Relaxed structures: LuVO4

In LuVO4, a fraction x of the V atoms was replaced by As. Every composition used one cell of 12 atoms with 2 of these sites, and the atoms and the lattice relaxed.

Lu2VAsO8 (I-4m2), relaxed in PBEsol (VASP):
{"group": "I-4m2", "cell": {"a": 6.995, "c": 6.221}, "sites": [["As", "2b", 0, 0, 0.5], ["Lu", "2a", 0, 0, 0], ["Lu", "2c", 0, 0.5, 0.25], ["O", "8i", 0, 0.1841, 0.3197], ["O", "8i", 0, 0.3135, 0.9276], ["V", "2d", 0, 0.5, 0.75]]}

Lu2VAsO8 (I-4m2), relaxed in LDA (GPAW):
{"group": "I-4m2", "cell": {"a": 6.912, "c": 6.152}, "sites": [["As", "2b", 0, 0, 0.5], ["Lu", "2a", 0, 0, 0], ["Lu", "2c", 0, 0.5, 0.25], ["O", "8i", 0, 0.185, 0.3186], ["O", "8i", 0, 0.3136, 0.9267], ["V", "2d", 0, 0.5, 0.75]]}
